Relaxed structures: Ta3O8

A uniaxial stress strained Ta3O8 along [010]. Positive strain is tensile. The atoms and the rest of the lattice relaxed, so that the only stress is the imposed one.

Ta3O8 (Pmma), relaxed in r2SCAN:
{"group": "Pmma", "cell": {"a": 16.85, "b": 3.883, "c": 9.034}, "sites": [["O", "2a", 0, 0, 0], ["O", "2e", 0.25, 0, 0.4637], ["O", "2f", 0.25, 0.5, 0.0485], ["O", "2f", 0.25, 0.5, 0.6978], ["O", "4i", 0.0219, 0, 0.3326], ["O", "4i", 0.1324, 0, 0.6255], ["O", "4i", 0.1675, 0, 0.2018], ["O", "4i", 0.175, 0, 0.8802], ["O", "4j", 0.0632, 0.5, 0.8224], ["O", "4j", 0.1279, 0.5, 0.4146], ["Ta", "2e", 0.25, 0, 0.0592], ["Ta", "2e", 0.25, 0, 0.6916], ["Ta", "4i", 0.0593, 0, 0.8155], ["Ta", "4i", 0.1296, 0, 0.4011]]}

Ta3O8 (Pmma), relaxed in PBEsol:
{"group": "Pmma", "cell": {"a": 16.836, "b": 3.883, "c": 9.034}, "sites": [["O", "2a", 0, 0, 0], ["O", "2e", 0.25, 0, 0.4638], ["O", "2f", 0.25, 0.5, 0.0479], ["O", "2f", 0.25, 0.5, 0.6979], ["O", "4i", 0.0221, 0, 0.3321], ["O", "4i", 0.1323, 0, 0.626], ["O", "4i", 0.1679, 0, 0.2026], ["O", "4i", 0.1751, 0, 0.8801], ["O", "4j", 0.0632, 0.5, 0.8231], ["O", "4j", 0.1274, 0.5, 0.4156], ["Ta", "2e", 0.25, 0, 0.059], ["Ta", "2e", 0.25, 0, 0.6921], ["Ta", "4i", 0.0593, 0, 0.8155], ["Ta", "4i", 0.1298, 0, 0.4018]]}

Ta3O8 (Pmma), relaxed in HSE06:
{"group": "Pmma", "cell": {"a": 16.842, "b": 3.875, "c": 9.03}, "sites": [["O", "2a", 0, 0, 0], ["O", "2e", 0.25, 0, 0.4651], ["O", "2f", 0.25, 0.5, 0.0495], ["O", "2f", 0.25, 0.5, 0.6981], ["O", "4i", 0.0225, 0, 0.3309], ["O", "4i", 0.1324, 0, 0.6261], ["O", "4i", 0.1681, 0, 0.2029], ["O", "4i", 0.1751, 0, 0.8803], ["O", "4j", 0.063, 0.5, 0.8236], ["O", "4j", 0.1272, 0.5, 0.4159], ["Ta", "2e", 0.25, 0, 0.0591], ["Ta", "2e", 0.25, 0, 0.6923], ["Ta", "4i", 0.0591, 0, 0.8154], ["Ta", "4i", 0.1299, 0, 0.4012]]}

Ta3O8 (Pmma), relaxed in HSEsol:
{"group": "Pmma", "cell": {"a": 16.734, "b": 3.856, "c": 8.981}, "sites": [["O", "2a", 0, 0, 0], ["O", "2e", 0.25, 0, 0.4649], ["O", "2f", 0.25, 0.5, 0.0489], ["O", "2f", 0.25, 0.5, 0.6985], ["O", "4i", 0.0221, 0, 0.3319], ["O", "4i", 0.1324, 0, 0.6266], ["O", "4i", 0.1678, 0, 0.2031], ["O", "4i", 0.1752, 0, 0.8804], ["O", "4j", 0.0633, 0.5, 0.8245], ["O", "4j", 0.127, 0.5, 0.4173], ["Ta", "2e", 0.25, 0, 0.0593], ["Ta", "2e", 0.25, 0, 0.6927], ["Ta", "4i", 0.0592, 0, 0.8153], ["Ta", "4i", 0.1298, 0, 0.4018]]}

Ta3O8 (Pmma), -1.5% uniaxial strain along [010], relaxed in r2SCAN:
{"group": "Pmma", "cell": {"a": 16.883, "b": 3.825, "c": 9.057}, "sites": [["O", "2a", 0, 0, 0], ["O", "2e", 0.25, 0, 0.4652], ["O", "2f", 0.25, 0.5, 0.0457], ["O", "2f", 0.25, 0.5, 0.7021], ["O", "4i", 0.0222, 0, 0.33], ["O", "4i", 0.1328, 0, 0.6279], ["O", "4i", 0.1681, 0, 0.2047], ["O", "4i", 0.1753, 0, 0.8822], ["O", "4j", 0.0666, 0.5, 0.8274], ["O", "4j", 0.1241, 0.5, 0.4238], ["Ta", "2e", 0.25, 0, 0.0607], ["Ta", "2e", 0.25, 0, 0.6935], ["Ta", "4i", 0.059, 0, 0.8156], ["Ta", "4i", 0.1299, 0, 0.4023]]}

Ta3O8 (Pmma), -1.5% uniaxial strain along [010], relaxed in PBEsol:
{"group": "Pmma", "cell": {"a": 16.869, "b": 3.825, "c": 9.056}, "sites": [["O", "2a", 0, 0, 0], ["O", "2e", 0.25, 0, 0.4653], ["O", "2f", 0.25, 0.5, 0.0445], ["O", "2f", 0.25, 0.5, 0.7021], ["O", "4i", 0.0225, 0, 0.3293], ["O", "4i", 0.1327, 0, 0.6284], ["O", "4i", 0.1685, 0, 0.2056], ["O", "4i", 0.1753, 0, 0.882], ["O", "4j", 0.0669, 0.5, 0.8291], ["O", "4j", 0.1235, 0.5, 0.425], ["Ta", "2e", 0.25, 0, 0.0606], ["Ta", "2e", 0.25, 0, 0.6941], ["Ta", "4i", 0.0591, 0, 0.8156], ["Ta", "4i", 0.1301, 0, 0.4032]]}

Ta3O8 (Pmma), -1.5% uniaxial strain along [010], relaxed in HSE06:
{"group": "Pmma", "cell": {"a": 16.876, "b": 3.817, "c": 9.057}, "sites": [["O", "2a", 0, 0, 0], ["O", "2e", 0.25, 0, 0.4663], ["O", "2f", 0.25, 0.5, 0.0457], ["O", "2f", 0.25, 0.5, 0.7034], ["O", "4i", 0.023, 0, 0.3272], ["O", "4i", 0.1332, 0, 0.6282], ["O", "4i", 0.1689, 0, 0.2066], ["O", "4i", 0.1753, 0, 0.8827], ["O", "4j", 0.0679, 0.5, 0.824], ["O", "4j", 0.1217, 0.5, 0.4254], ["Ta", "2e", 0.25, 0, 0.0616], ["Ta", "2e", 0.25, 0, 0.694], ["Ta", "4i", 0.0585, 0, 0.8165], ["Ta", "4i", 0.1304, 0, 0.4031]]}

Ta3O8 (Pmma), -1.5% uniaxial strain along [010], relaxed in HSEsol:
{"group": "Pmma", "cell": {"a": 16.759, "b": 3.798, "c": 9.013}, "sites": [["O", "2a", 0, 0, 0], ["O", "2e", 0.25, 0, 0.4658], ["O", "2f", 0.25, 0.5, 0.0447], ["O", "2f", 0.25, 0.5, 0.7041], ["O", "4i", 0.0226, 0, 0.3277], ["O", "4i", 0.1336, 0, 0.6285], ["O", "4i", 0.1686, 0, 0.2072], ["O", "4i", 0.1751, 0, 0.8831], ["O", "4j", 0.0685, 0.5, 0.8206], ["O", "4j", 0.1198, 0.5, 0.4271], ["Ta", "2e", 0.25, 0, 0.0624], ["Ta", "2e", 0.25, 0, 0.6947], ["Ta", "4i", 0.0588, 0, 0.8172], ["Ta", "4i", 0.1303, 0, 0.4043]]}

Ta3O8 (Pmma), -0.75% uniaxial strain along [010], relaxed in r2SCAN:
{"group": "Pmma", "cell": {"a": 16.864, "b": 3.854, "c": 9.045}, "sites": [["O", "2a", 0, 0, 0], ["O", "2e", 0.25, 0, 0.4644], ["O", "2f", 0.25, 0.5, 0.0473], ["O", "2f", 0.25, 0.5, 0.6996], ["O", "4i", 0.022, 0, 0.3316], ["O", "4i", 0.1325, 0, 0.6266], ["O", "4i", 0.1677, 0, 0.203], ["O", "4i", 0.1751, 0, 0.8811], ["O", "4j", 0.0644, 0.5, 0.8245], ["O", "4j", 0.1264, 0.5, 0.4188], ["Ta", "2e", 0.25, 0, 0.0598], ["Ta", "2e", 0.25, 0, 0.6924], ["Ta", "4i", 0.0592, 0, 0.8155], ["Ta", "4i", 0.1297, 0, 0.4016]]}

Ta3O8 (Pmma), -0.75% uniaxial strain along [010], relaxed in PBEsol:
{"group": "Pmma", "cell": {"a": 16.849, "b": 3.854, "c": 9.044}, "sites": [["O", "2a", 0, 0, 0], ["O", "2e", 0.25, 0, 0.4645], ["O", "2f", 0.25, 0.5, 0.0465], ["O", "2f", 0.25, 0.5, 0.6998], ["O", "4i", 0.0222, 0, 0.331], ["O", "4i", 0.1325, 0, 0.6272], ["O", "4i", 0.1682, 0, 0.204], ["O", "4i", 0.1752, 0, 0.881], ["O", "4j", 0.0645, 0.5, 0.8256], ["O", "4j", 0.1256, 0.5, 0.42], ["Ta", "2e", 0.25, 0, 0.0597], ["Ta", "2e", 0.25, 0, 0.693], ["Ta", "4i", 0.0592, 0, 0.8156], ["Ta", "4i", 0.13, 0, 0.4024]]}

Ta3O8 (Pmma), -0.75% uniaxial strain along [010], relaxed in HSE06:
{"group": "Pmma", "cell": {"a": 16.856, "b": 3.846, "c": 9.043}, "sites": [["O", "2a", 0, 0, 0], ["O", "2e", 0.25, 0, 0.4658], ["O", "2f", 0.25, 0.5, 0.048], ["O", "2f", 0.25, 0.5, 0.7003], ["O", "4i", 0.0227, 0, 0.3294], ["O", "4i", 0.1326, 0, 0.6273], ["O", "4i", 0.1684, 0, 0.2046], ["O", "4i", 0.1752, 0, 0.8813], ["O", "4j", 0.0647, 0.5, 0.8249], ["O", "4j", 0.1249, 0.5, 0.4205], ["Ta", "2e", 0.25, 0, 0.06], ["Ta", "2e", 0.25, 0, 0.6932], ["Ta", "4i", 0.0589, 0, 0.8157], ["Ta", "4i", 0.1301, 0, 0.4019]]}

Ta3O8 (Pmma), -0.75% uniaxial strain along [010], relaxed in HSEsol:
{"group": "Pmma", "cell": {"a": 16.748, "b": 3.827, "c": 8.995}, "sites": [["O", "2a", 0, 0, 0], ["O", "2e", 0.25, 0, 0.4656], ["O", "2f", 0.25, 0.5, 0.047], ["O", "2f", 0.25, 0.5, 0.7008], ["O", "4i", 0.0223, 0, 0.3302], ["O", "4i", 0.1327, 0, 0.6278], ["O", "4i", 0.1682, 0, 0.2049], ["O", "4i", 0.1753, 0, 0.8815], ["O", "4j", 0.0653, 0.5, 0.8258], ["O", "4j", 0.1243, 0.5, 0.4224], ["Ta", "2e", 0.25, 0, 0.0605], ["Ta", "2e", 0.25, 0, 0.6937], ["Ta", "4i", 0.0591, 0, 0.8157], ["Ta", "4i", 0.13, 0, 0.4027]]}

Ta3O8 (Pmma), +0.75% uniaxial strain along [010], relaxed in r2SCAN:
{"group": "Pmma", "cell": {"a": 16.838, "b": 3.913, "c": 9.026}, "sites": [["O", "2a", 0, 0, 0], ["O", "2e", 0.25, 0, 0.4632], ["O", "2f", 0.25, 0.5, 0.0495], ["O", "2f", 0.25, 0.5, 0.6965], ["O", "4i", 0.0218, 0, 0.3331], ["O", "4i", 0.1323, 0, 0.6248], ["O", "4i", 0.1673, 0, 0.201], ["O", "4i", 0.175, 0, 0.8796], ["O", "4j", 0.0624, 0.5, 0.8211], ["O", "4j", 0.1287, 0.5, 0.4118], ["Ta", "2e", 0.25, 0, 0.0588], ["Ta", "2e", 0.25, 0, 0.6911], ["Ta", "4i", 0.0593, 0, 0.8155], ["Ta", "4i", 0.1296, 0, 0.4008]]}

Ta3O8 (Pmma), +0.75% uniaxial strain along [010], relaxed in PBEsol:
{"group": "Pmma", "cell": {"a": 16.824, "b": 3.912, "c": 9.025}, "sites": [["O", "2a", 0, 0, 0], ["O", "2e", 0.25, 0, 0.4633], ["O", "2f", 0.25, 0.5, 0.049], ["O", "2f", 0.25, 0.5, 0.6966], ["O", "4i", 0.022, 0, 0.3327], ["O", "4i", 0.1322, 0, 0.6253], ["O", "4i", 0.1677, 0, 0.2017], ["O", "4i", 0.175, 0, 0.8795], ["O", "4j", 0.0623, 0.5, 0.8217], ["O", "4j", 0.1283, 0.5, 0.4125], ["Ta", "2e", 0.25, 0, 0.0585], ["Ta", "2e", 0.25, 0, 0.6915], ["Ta", "4i", 0.0593, 0, 0.8155], ["Ta", "4i", 0.1298, 0, 0.4015]]}

Ta3O8 (Pmma), +0.75% uniaxial strain along [010], relaxed in HSE06:
{"group": "Pmma", "cell": {"a": 16.83, "b": 3.904, "c": 9.02}, "sites": [["O", "2a", 0, 0, 0], ["O", "2e", 0.25, 0, 0.4646], ["O", "2f", 0.25, 0.5, 0.0506], ["O", "2f", 0.25, 0.5, 0.6968], ["O", "4i", 0.0224, 0, 0.3317], ["O", "4i", 0.1322, 0, 0.6253], ["O", "4i", 0.1679, 0, 0.2019], ["O", "4i", 0.1751, 0, 0.8797], ["O", "4j", 0.0621, 0.5, 0.8221], ["O", "4j", 0.1284, 0.5, 0.4126], ["Ta", "2e", 0.25, 0, 0.0585], ["Ta", "2e", 0.25, 0, 0.6917], ["Ta", "4i", 0.0591, 0, 0.8154], ["Ta", "4i", 0.1298, 0, 0.4009]]}

Ta3O8 (Pmma), +0.75% uniaxial strain along [010], relaxed in HSEsol:
{"group": "Pmma", "cell": {"a": 16.722, "b": 3.885, "c": 8.971}, "sites": [["O", "2a", 0, 0, 0], ["O", "2e", 0.25, 0, 0.4643], ["O", "2f", 0.25, 0.5, 0.0502], ["O", "2f", 0.25, 0.5, 0.697], ["O", "4i", 0.022, 0, 0.3328], ["O", "4i", 0.1323, 0, 0.6257], ["O", "4i", 0.1675, 0, 0.2019], ["O", "4i", 0.1751, 0, 0.8798], ["O", "4j", 0.0623, 0.5, 0.8225], ["O", "4j", 0.1284, 0.5, 0.4135], ["Ta", "2e", 0.25, 0, 0.0587], ["Ta", "2e", 0.25, 0, 0.6921], ["Ta", "4i", 0.0593, 0, 0.8153], ["Ta", "4i", 0.1298, 0, 0.4014]]}

Ta3O8 (Pmma), +1.5% uniaxial strain along [010], relaxed in r2SCAN:
{"group": "Pmma", "cell": {"a": 16.827, "b": 3.942, "c": 9.019}, "sites": [["O", "2a", 0, 0, 0], ["O", "2e", 0.25, 0, 0.4629], ["O", "2f", 0.25, 0.5, 0.0503], ["O", "2f", 0.25, 0.5, 0.6957], ["O", "4i", 0.0218, 0, 0.3335], ["O", "4i", 0.1322, 0, 0.6244], ["O", "4i", 0.1672, 0, 0.2005], ["O", "4i", 0.1749, 0, 0.8793], ["O", "4j", 0.0618, 0.5, 0.8203], ["O", "4j", 0.129, 0.5, 0.4098], ["Ta", "2e", 0.25, 0, 0.0585], ["Ta", "2e", 0.25, 0, 0.6908], ["Ta", "4i", 0.0593, 0, 0.8155], ["Ta", "4i", 0.1296, 0, 0.4007]]}

Ta3O8 (Pmma), +1.5% uniaxial strain along [010], relaxed in PBEsol:
{"group": "Pmma", "cell": {"a": 16.814, "b": 3.941, "c": 9.018}, "sites": [["O", "2a", 0, 0, 0], ["O", "2e", 0.25, 0, 0.463], ["O", "2f", 0.25, 0.5, 0.0499], ["O", "2f", 0.25, 0.5, 0.6957], ["O", "4i", 0.0219, 0, 0.3331], ["O", "4i", 0.1322, 0, 0.6248], ["O", "4i", 0.1676, 0, 0.2012], ["O", "4i", 0.175, 0, 0.8791], ["O", "4j", 0.0618, 0.5, 0.8207], ["O", "4j", 0.1288, 0.5, 0.4104], ["Ta", "2e", 0.25, 0, 0.0582], ["Ta", "2e", 0.25, 0, 0.6912], ["Ta", "4i", 0.0593, 0, 0.8155], ["Ta", "4i", 0.1298, 0, 0.4013]]}

Ta3O8 (Pmma), +1.5% uniaxial strain along [010], relaxed in HSE06:
{"group": "Pmma", "cell": {"a": 16.818, "b": 3.933, "c": 9.012}, "sites": [["O", "2a", 0, 0, 0], ["O", "2e", 0.25, 0, 0.4642], ["O", "2f", 0.25, 0.5, 0.0515], ["O", "2f", 0.25, 0.5, 0.696], ["O", "4i", 0.0223, 0, 0.3322], ["O", "4i", 0.1322, 0, 0.6248], ["O", "4i", 0.1677, 0, 0.2013], ["O", "4i", 0.175, 0, 0.8793], ["O", "4j", 0.0615, 0.5, 0.8211], ["O", "4j", 0.1289, 0.5, 0.4103], ["Ta", "2e", 0.25, 0, 0.0582], ["Ta", "2e", 0.25, 0, 0.6914], ["Ta", "4i", 0.0591, 0, 0.8154], ["Ta", "4i", 0.1298, 0, 0.4007]]}

Ta3O8 (Pmma), +1.5% uniaxial strain along [010], relaxed in HSEsol:
{"group": "Pmma", "cell": {"a": 16.711, "b": 3.914, "c": 8.963}, "sites": [["O", "2a", 0, 0, 0], ["O", "2e", 0.25, 0, 0.4639], ["O", "2f", 0.25, 0.5, 0.0513], ["O", "2f", 0.25, 0.5, 0.6962], ["O", "4i", 0.0219, 0, 0.3334], ["O", "4i", 0.1322, 0, 0.6252], ["O", "4i", 0.1674, 0, 0.2013], ["O", "4i", 0.1751, 0, 0.8794], ["O", "4j", 0.0616, 0.5, 0.8213], ["O", "4j", 0.129, 0.5, 0.4111], ["Ta", "2e", 0.25, 0, 0.0584], ["Ta", "2e", 0.25, 0, 0.6917], ["Ta", "4i", 0.0593, 0, 0.8153], ["Ta", "4i", 0.1297, 0, 0.4013]]}

Ta3O8 (Pmma), +1.5% uniaxial strain along [010], other dimensions held, relaxed in r2SCAN:
{"group": "Pmma", "cell": {"a": 16.851, "b": 3.942, "c": 9.034}, "sites": [["O", "2a", 0, 0, 0], ["O", "2e", 0.25, 0, 0.4634], ["O", "2f", 0.25, 0.5, 0.0502], ["O", "2f", 0.25, 0.5, 0.6959], ["O", "4i", 0.0221, 0, 0.3328], ["O", "4i", 0.1322, 0, 0.6245], ["O", "4i", 0.1676, 0, 0.2011], ["O", "4i", 0.1749, 0, 0.8794], ["O", "4j", 0.0619, 0.5, 0.8202], ["O", "4j", 0.129, 0.5, 0.4102], ["Ta", "2e", 0.25, 0, 0.0586], ["Ta", "2e", 0.25, 0, 0.691], ["Ta", "4i", 0.0592, 0, 0.8155], ["Ta", "4i", 0.1297, 0, 0.4008]]}

Ta3O8 (Pmma), +1.5% uniaxial strain along [010], other dimensions held, relaxed in PBEsol:
{"group": "Pmma", "cell": {"a": 16.835, "b": 3.941, "c": 9.034}, "sites": [["O", "2a", 0, 0, 0], ["O", "2e", 0.25, 0, 0.4635], ["O", "2f", 0.25, 0.5, 0.0498], ["O", "2f", 0.25, 0.5, 0.696], ["O", "4i", 0.0222, 0, 0.3324], ["O", "4i", 0.1322, 0, 0.625], ["O", "4i", 0.168, 0, 0.2018], ["O", "4i", 0.175, 0, 0.8792], ["O", "4j", 0.0618, 0.5, 0.8206], ["O", "4j", 0.1288, 0.5, 0.4108], ["Ta", "2e", 0.25, 0, 0.0583], ["Ta", "2e", 0.25, 0, 0.6914], ["Ta", "4i", 0.0593, 0, 0.8155], ["Ta", "4i", 0.1299, 0, 0.4015]]}

Ta3O8 (Pmma), +1.5% uniaxial strain along [010], other dimensions held, relaxed in HSE06:
{"group": "Pmma", "cell": {"a": 16.842, "b": 3.933, "c": 9.029}, "sites": [["O", "2a", 0, 0, 0], ["O", "2e", 0.25, 0, 0.4647], ["O", "2f", 0.25, 0.5, 0.0512], ["O", "2f", 0.25, 0.5, 0.6963], ["O", "4i", 0.0226, 0, 0.3314], ["O", "4i", 0.1322, 0, 0.6249], ["O", "4i", 0.1682, 0, 0.202], ["O", "4i", 0.175, 0, 0.8795], ["O", "4j", 0.0617, 0.5, 0.8209], ["O", "4j", 0.1288, 0.5, 0.4108], ["Ta", "2e", 0.25, 0, 0.0583], ["Ta", "2e", 0.25, 0, 0.6916], ["Ta", "4i", 0.059, 0, 0.8155], ["Ta", "4i", 0.1299, 0, 0.4009]]}

Ta3O8 (Pmma), +1.5% uniaxial strain along [010], other dimensions held, relaxed in HSEsol:
{"group": "Pmma", "cell": {"a": 16.734, "b": 3.914, "c": 8.98}, "sites": [["O", "2a", 0, 0, 0], ["O", "2e", 0.25, 0, 0.4645], ["O", "2f", 0.25, 0.5, 0.051], ["O", "2f", 0.25, 0.5, 0.6965], ["O", "4i", 0.0222, 0, 0.3325], ["O", "4i", 0.1322, 0, 0.6254], ["O", "4i", 0.1678, 0, 0.202], ["O", "4i", 0.1751, 0, 0.8795], ["O", "4j", 0.0618, 0.5, 0.8211], ["O", "4j", 0.1289, 0.5, 0.4116], ["Ta", "2e", 0.25, 0, 0.0585], ["Ta", "2e", 0.25, 0, 0.692], ["Ta", "4i", 0.0592, 0, 0.8154], ["Ta", "4i", 0.1299, 0, 0.4014]]}
